Relaxed structures: SrCaVO4

A uniaxial stress strained SrCaVO4 along [001]. Positive strain is tensile. The atoms and the rest of the lattice relaxed, so that the only stress is the imposed one.

SrCaVO4 (I4mm), spin-polarized, unstable to distortion according to a learned potential, relaxed in PBEsol (Quantum ESPRESSO):
{"group": "I4mm", "cell": {"a": 3.74, "c": 12.265}, "sites": [["Ca", "2a", 0, 0, 0.3543], ["O", "2a", 0, 0, 0.1646], ["O", "2a", 0, 0, 0.8407], ["O", "4b", 0, 0.5, 0.4973], ["Sr", "2a", 0, 0, 0.6476], ["V", "2a", 0, 0, 0.9981]]}

SrCaVO4 (I4mm), -0.8% uniaxial strain along [001], spin-polarized, relaxed in PBEsol (Quantum ESPRESSO):
{"group": "I4mm", "cell": {"a": 3.748, "c": 12.167}, "sites": [["Ca", "2a", 0, 0, 0.3547], ["O", "2a", 0, 0, 0.1648], ["O", "2a", 0, 0, 0.8405], ["O", "4b", 0, 0.5, 0.4973], ["Sr", "2a", 0, 0, 0.6472], ["V", "2a", 0, 0, 0.9982]]}

SrCaVO4 (I4mm), -1.6% uniaxial strain along [001], spin-polarized, relaxed in PBEsol (Quantum ESPRESSO):
{"group": "I4mm", "cell": {"a": 3.757, "c": 12.069}, "sites": [["Ca", "2a", 0, 0, 0.3552], ["O", "2a", 0, 0, 0.1651], ["O", "2a", 0, 0, 0.8402], ["O", "4b", 0, 0.5, 0.4972], ["Sr", "2a", 0, 0, 0.6466], ["V", "2a", 0, 0, 0.9983]]}

SrCaVO4 (I4mm), -2.4% uniaxial strain along [001], spin-polarized, relaxed in PBEsol (Quantum ESPRESSO):
{"group": "I4mm", "cell": {"a": 3.767, "c": 11.971}, "sites": [["Ca", "2a", 0, 0, 0.3559], ["O", "2a", 0, 0, 0.1653], ["O", "2a", 0, 0, 0.84], ["O", "4b", 0, 0.5, 0.4972], ["Sr", "2a", 0, 0, 0.646], ["V", "2a", 0, 0, 0.9984]]}

SrCaVO4 (I4mm), -2.4% uniaxial strain along [001], other dimensions held, spin-polarized, relaxed in PBEsol (Quantum ESPRESSO):
{"group": "I4mm", "cell": {"a": 3.74, "c": 11.971}, "sites": [["Ca", "2a", 0, 0, 0.3554], ["O", "2a", 0, 0, 0.1656], ["O", "2a", 0, 0, 0.8398], ["O", "4b", 0, 0.5, 0.4972], ["Sr", "2a", 0, 0, 0.6464], ["V", "2a", 0, 0, 0.9984]]}
